Crystal record: IrPtAl2 (Pmmm)

The starting structure is a calculated one from the Alexandria database (agm003168925).

Structure relaxed by r2SCAN in our DFT code. Relaxed separately: the hybrid HSE06 (our DFT code).

Computing times, on virtual CPUs of a shared AMD EPYC server
Method | k-points | One run
r2SCAN (our DFT code) | 12×10×6 | 34 s on 1 CPU
r2SCAN (VASP) | 12×10×6 | not given
r2SCAN+SOC (our DFT code) | 12×10×6 | 63 s on 1 CPU
mBEEF (VASP) | 12×10×6 | not given
HSE06 (our DFT code) | 10×8×5 | 39 s on 2 CPUs
One run is the wall time to compute the 4-atom cell from scratch, at fixed geometry with those k-points, plus any analysis of its bands, orbitals and charges, which differs between methods.

The plasma energy is the unscreened one, from the bands' slopes on the Fermi surface, which was sampled on a fine grid of its own, and not on the k-mesh. It is not the plasmon's energy, which is shifted by transitions between bands. Among metals that have been measured, Drude fits to optical data mostly come within 10% of such values for simple and noble metals. They are up to about 40% lower for transition metals and their compounds, and lower still for strongly correlated ones. The mean over directions is a root mean square. Spin-orbit coupling can matter with Ir and Pt: in tests on metals with 5d elements, it lowered the plasma energy by 5% typically and 17% at most. The product ρλ of resistivity and mean free path follows from the Fermi surface alone, which was sampled on a fine grid of its own, and not on the k-mesh. It assumes one mean free path λ for all electrons, and gives neither ρ nor λ by itself. The smaller it is, the less resistivity a thin film's or wire's surfaces add. As a guide to real films it is rough: among metals that have been measured, fits to resistivity against thickness match it for some, and are larger for most, at times tenfold. The mean over directions is a harmonic one. Spin-orbit coupling can matter with Ir and Pt: in tests on W and Pt, it raised ρλ by 10 to 25%. HSE06 tends to make a metal's bands too wide and its moments too large, so a GGA is often nearer to measurement.

Property | Method and value
Formation energy (eV/atom) | r2SCAN gives −1.006, HSE06 gives −1.121
Volume per atom (Å³) | r2SCAN gives 13.93, HSE06 gives 13.87
Drude plasma energy (mean over directions), in eV | r2SCAN gives 6.75
Resistivity times mean free path, ρλ (mean over directions), in 10⁻¹⁶ Ω m² | r2SCAN gives 11.5

It has no band gap in r2SCAN. It has none in HSE06 either.

At 0 K, PBEsol in our DFT code finds an imaginary vibration in a supercell of 160 atoms, which may only come from too few k-points, though HSE06 finds no imaginary vibration at the zone centre.

The crystal is orthorhombic (Pmmm). Its primitive cell in POSCAR format:
IrPtAl2
1.0
2.9208 0 0
0 3.3261 0
0 0 5.7352
Al Ir Pt
2 1 1
Direct
0.5 0.5 0.2429
0.5 0.5 0.7571
0 0 0
0 0 0.5